Relaxed structures: PdNi

The amount of Ag in PdNi was varied, by putting it in place of one Ni atom in cells of 36, 24 and 16 atoms. In each cell the atoms and the lattice relaxed.

Ag substituting for Ni in PdNi (C2/m), 5.56% Ag, spin-polarized, relaxed in PBEsol:
36
Lattice="0 -8.0189 0 -5.2926 -4.0095 4.4721 -7.8908 0 -4.1822" pbc="T T T"
Ag -7.048 -8.019 -2.578
Ni -7.06 -5.306 -2.574
Ni -7.06 -2.713 -2.574
Ni -5.199 -6.613 -1.477
Ni -5.238 -4.009 -1.498
Ni -5.199 -1.406 -1.477
Ni -9.634 -8.019 -1.406
Ni -9.611 -5.359 -1.419
Ni -9.611 -2.66 -1.419
Pd -3.245 -8.019 -0.575
Pd -3.228 -5.334 -0.559
Pd -3.228 -2.685 -0.559
Pd -7.589 -4.009 -0.456
Pd -12.015 -10.674 -0.44
Pd -7.627 -9.384 -0.386
Pd -12.024 -8.019 -0.38
Pd -7.627 -6.654 -0.386
Pd -12.015 -5.364 -0.44
Pd -1.211 -6.659 0.615
Pd -1.211 -1.36 0.615
Pd -5.566 -8.019 0.744
Pd -1.168 -4.009 0.651
Pd -5.547 -5.341 0.79
Pd -9.908 -4.009 0.826
Pd -5.547 -2.678 0.79
Pd -9.986 -9.358 0.852
Pd -9.986 -6.68 0.852
Ni -3.537 -9.33 1.682
Ni -3.537 -6.708 1.682
Ni -3.51 -4.009 1.688
Ni -7.948 -10.697 1.818
Ni -7.97 -8.019 1.805
Ni -7.948 -5.34 1.818
Ni -6.156 -9.334 2.857
Ni -6.156 -6.704 2.857
Ni -6.153 -4.009 2.878

Ag substituting for Ni in PdNi (C2/m), 8.33% Ag, spin-polarized, relaxed in PBEsol:
24
Lattice="3.5084 4.0137 4.3058 3.5084 -4.0137 4.3058 5.2899 -4.0137 -4.4831" pbc="T T T"
Ag 6.139 -4.014 -2.862
Pd 5.535 -2.651 -0.686
Pd 7.591 -6.67 0.457
Pd 7.616 -4.014 0.455
Pd 7.591 -1.357 0.457
Pd 3.284 0 0.543
Pd 3.207 -2.675 0.582
Ni 9.633 -5.308 1.44
Ni 9.633 -2.719 1.44
Ni 5.246 -4.014 1.521
Ni 5.247 -1.314 1.532
Ni 5.247 1.314 1.532
Ni 7.07 -5.353 2.586
Ni 7.07 -2.674 2.586
Ni 7.046 0 2.614
Ni 2.711 -1.392 2.713
Ni 2.711 1.392 2.713
Pd 9.088 -4.014 3.546
Pd 4.703 -2.665 3.605
Pd 9.044 -1.363 3.62
Pd 4.673 0 3.649
Pd 4.703 2.665 3.605
Pd 6.716 -1.339 4.888
Ni 6.177 0 7.006

Ag substituting for Ni in PdNi (C2/m), 12.5% Ag, spin-polarized, relaxed in PBEsol:
16
Lattice="-0.88 2.6835 4.4204 -0.88 -2.6835 4.4204 8.8011 0 -0.1566" pbc="T T T"
Pd 3.303 0 0.606
Ag 0.838 0 1.647
Ni 7.05 0 2.611
Ni 2.717 -1.415 2.748
Ni 2.717 1.415 2.748
Pd 4.656 0 3.641
Pd 0.286 -1.348 3.801
Pd 0.286 1.348 3.801
Pd 6.693 -1.319 4.875
Pd 6.693 1.319 4.875
Pd 2.334 0 4.994
Ni 4.377 -1.313 5.963
Ni 4.377 1.313 5.963
Ni -0.065 0 6.072
Ni 6.221 0 7.036
Pd 3.845 0 8.096
